Relaxed structures: TaNbMoP3

Films of TaNbMoP3 with (010) faces were cut to different thicknesses. Each has the bulk's composition, and bare surfaces. Indices refer to the conventional cell of the ordered crystal (Cm). The in-plane lattice was held at the bulk's, and all atoms relaxed.

The (010) surface of TaNbMoP3 (Cm), 4.9 Å film, relaxed in r2SCAN:
18
Lattice="6.5873 -0.0292 0 -1.7006 8.5174 0 0 0 16.26" pbc="T T F"
P 1.553 1.036 6.216
P 4.792 6.48 6.218
P 3.347 3.855 6.291
Ta 0.47 7.234 6.749
Nb 3.993 1.547 6.776
Mo 5.694 4.213 7.005
P 6.013 2.044 8.13
Ta 1.91 2.769 8.13
P 1.023 5.232 8.13
Nb 3.403 5.645 8.13
P 2.431 7.954 8.13
Mo -1.468 8.236 8.13
Mo 5.694 4.213 9.255
Nb 3.993 1.547 9.484
Ta 0.47 7.234 9.511
P 1.553 1.036 10.045
P 3.347 3.855 9.969
P 4.792 6.48 10.042

The (010) surface of TaNbMoP3 (Cm), 4.9 Å film, relaxed in PBEsol:
18
Lattice="6.5311 -0.0002 0 -1.6488 8.4805 0 0 0 16.26" pbc="T T F"
P 4.787 6.476 6.242
P 1.52 1.046 6.275
P 3.338 3.862 6.312
Ta 0.526 7.205 6.749
Nb 3.969 1.55 6.764
Mo 5.672 4.216 7.001
P 5.955 2.048 8.13
Ta 1.897 2.79 8.13
P 1.03 5.22 8.13
Nb 3.392 5.644 8.13
P 2.46 7.956 8.13
Mo -1.446 8.196 8.13
Mo 5.672 4.216 9.259
Nb 3.969 1.55 9.496
Ta 0.526 7.205 9.511
P 3.338 3.862 9.948
P 1.52 1.046 9.985
P 4.787 6.476 10.018

The (010) surface of TaNbMoP3 (Cm), 6.5 Å film, relaxed in r2SCAN:
24
Lattice="6.5873 -0.0292 0 -1.7006 8.5174 0 0 0 17.8901" pbc="T T F"
P 1.654 0.902 6.409
P 3.358 3.747 6.408
P 4.835 6.629 6.364
Nb 4.066 1.442 6.615
Mo 5.659 4.36 6.793
Ta 0.616 7.08 6.776
P 5.786 2.353 8.113
Ta 1.676 2.809 8.086
Nb 3.296 5.636 8.111
P 2.472 8.008 8.12
Mo -1.658 8.483 8.106
P 0.817 5.14 8.199
P 1.668 0.881 9.691
Nb 4.146 1.377 9.779
P 3.322 3.75 9.77
Mo -0.808 4.225 9.784
P 4.936 6.611 9.777
Ta 0.826 7.067 9.804
Mo 6.509 0.101 11.097
Ta 1.466 2.822 11.114
Nb 3.215 5.701 11.275
P 5.685 2.37 11.526
P 0.804 5.161 11.481
P 2.508 8.006 11.482

The (010) surface of TaNbMoP3 (Cm), 6.5 Å film, relaxed in PBEsol:
24
Lattice="6.5311 -0.0002 0 -1.6488 8.4805 0 0 0 17.8901" pbc="T T F"
P 1.624 0.911 6.445
P 4.831 6.625 6.407
P 3.362 3.746 6.451
Nb 4.032 1.428 6.623
Mo 5.648 4.356 6.787
Ta 0.668 7.072 6.765
P 5.733 2.362 8.116
Ta 1.664 2.818 8.083
Nb 3.288 5.631 8.117
P 2.483 7.994 8.141
Mo -1.612 8.446 8.124
P 0.828 5.144 8.21
P 1.653 0.904 9.68
P 3.307 3.754 9.749
Nb 4.112 1.391 9.774
Mo -0.788 4.206 9.766
P 4.908 6.602 9.774
Ta 0.84 7.059 9.807
Mo 6.473 0.116 11.103
Ta 1.492 2.832 11.125
Nb 3.208 5.668 11.267
P 0.799 5.151 11.445
P 2.538 7.986 11.439
P 5.655 2.385 11.483

The (010) surface of TaNbMoP3 (Cm), 8.2 Å film, relaxed in r2SCAN:
30
Lattice="6.5873 -0.0292 0 -1.7006 8.5174 0 0 0 19.5201" pbc="T T F"
P 1.638 0.913 6.417
P 3.345 3.758 6.404
P 4.839 6.628 6.394
Nb 4.059 1.444 6.592
Mo 5.656 4.343 6.71
Ta 0.624 7.095 6.757
P 5.792 2.359 8.092
Ta 1.685 2.795 8.093
Nb 3.26 5.652 8.103
P 2.48 8.034 8.116
P 0.794 5.114 8.158
Mo -1.653 8.487 8.156
P 1.641 0.93 9.76
Nb 4.151 1.396 9.76
P 3.307 3.76 9.76
Mo -0.808 4.214 9.76
P 4.903 6.585 9.76
Ta 0.77 7.097 9.76
P 5.792 2.359 11.428
Ta 1.685 2.795 11.427
P 0.794 5.114 11.362
Nb 3.26 5.652 11.417
P 2.48 8.034 11.404
Mo -1.653 8.487 11.364
Mo 5.656 4.343 12.81
Ta 0.624 7.095 12.763
Nb 4.059 1.444 12.928
P 1.638 0.913 13.104
P 3.345 3.758 13.116
P 4.839 6.628 13.126

The (010) surface of TaNbMoP3 (Cm), 8.2 Å film, relaxed in PBEsol:
30
Lattice="6.5311 -0.0002 0 -1.6488 8.4805 0 0 0 19.5201" pbc="T T F"
P 4.839 6.629 6.449
P 1.618 0.914 6.465
P 3.336 3.756 6.451
Nb 4.029 1.437 6.61
Mo 5.633 4.345 6.729
Ta 0.681 7.076 6.757
P 5.739 2.372 8.108
Ta 1.673 2.8 8.109
Nb 3.259 5.644 8.123
P 2.494 8.019 8.138
P 0.807 5.112 8.179
Mo -1.606 8.456 8.175
P 1.631 0.94 9.76
Nb 4.116 1.41 9.76
P 3.292 3.761 9.76
Mo -0.796 4.202 9.76
P 4.888 6.583 9.76
Ta 0.795 7.082 9.76
P 0.807 5.112 11.341
Mo -1.606 8.456 11.345
P 5.739 2.372 11.412
Ta 1.673 2.8 11.411
Nb 3.259 5.644 11.397
P 2.494 8.019 11.382
Mo 5.633 4.345 12.791
Ta 0.681 7.076 12.763
Nb 4.029 1.437 12.91
P 1.618 0.914 13.055
P 3.336 3.756 13.07
P 4.839 6.629 13.071

The (010) surface of TaNbMoP3 (Cm), 9.8 Å film, relaxed in r2SCAN:
36
Lattice="6.5873 -0.0292 0 -1.7006 8.5174 0 0 0 21.1501" pbc="T T F"
P 1.643 0.904 6.392
P 3.347 3.757 6.389
P 4.84 6.63 6.371
Nb 4.059 1.447 6.578
Mo 5.663 4.349 6.737
Ta 0.628 7.078 6.737
P 5.785 2.351 8.098
Ta 1.678 2.792 8.061
Nb 3.265 5.662 8.07
P 2.468 8.039 8.107
Mo -1.666 8.488 8.1
P 0.803 5.121 8.169
P 1.62 0.914 9.742
P 3.303 3.769 9.736
P 4.906 6.61 9.745
Nb 4.129 1.392 9.762
Mo -0.822 4.241 9.781
Ta 0.775 7.094 9.764
P 5.756 2.352 11.405
Ta 1.626 2.835 11.386
P 0.769 5.173 11.408
Nb 3.279 5.65 11.388
P 2.453 8.028 11.414
Mo -1.672 8.5 11.369
P 1.653 0.862 12.981
P 3.318 3.78 13.043
Nb 4.115 1.403 13.08
Mo -0.815 4.23 13.05
P 4.934 6.61 13.052
Ta 0.828 7.051 13.089
Mo 6.513 0.09 14.413
Ta 1.479 2.82 14.413
Nb 3.208 5.705 14.572
P 5.691 2.371 14.779
P 0.793 5.163 14.758
P 2.496 8.016 14.761

The (010) surface of TaNbMoP3 (Cm), 9.8 Å film, relaxed in PBEsol:
36
Lattice="6.5311 -0.0002 0 -1.6488 8.4805 0 0 0 21.1501" pbc="T T F"
P 3.344 3.757 6.446
P 4.846 6.621 6.432
P 1.621 0.908 6.451
Nb 4.026 1.438 6.606
Ta 0.686 7.066 6.74
Mo 5.647 4.34 6.756
P 5.729 2.363 8.124
Ta 1.664 2.798 8.087
Nb 3.264 5.654 8.099
P 2.48 8.021 8.141
Mo -1.617 8.456 8.131
P 0.815 5.124 8.195
P 3.29 3.771 9.74
P 1.607 0.925 9.751
Nb 4.095 1.405 9.777
Mo -0.806 4.228 9.788
P 4.889 6.609 9.753
Ta 0.798 7.078 9.78
P 5.713 2.368 11.397
Ta 1.623 2.838 11.37
P 0.782 5.165 11.399
Nb 3.271 5.645 11.373
P 2.466 8.011 11.41
Mo -1.63 8.468 11.362
P 1.64 0.884 12.955
P 3.305 3.781 13.009
Mo -0.792 4.216 13.019
P 4.905 6.603 13.026
Nb 4.088 1.414 13.051
Ta 0.84 7.039 13.063
Mo 6.471 0.1 14.394
Ta 1.511 2.826 14.41
Nb 3.202 5.678 14.544
P 5.67 2.381 14.718
P 0.797 5.148 14.7
P 2.52 7.997 14.704
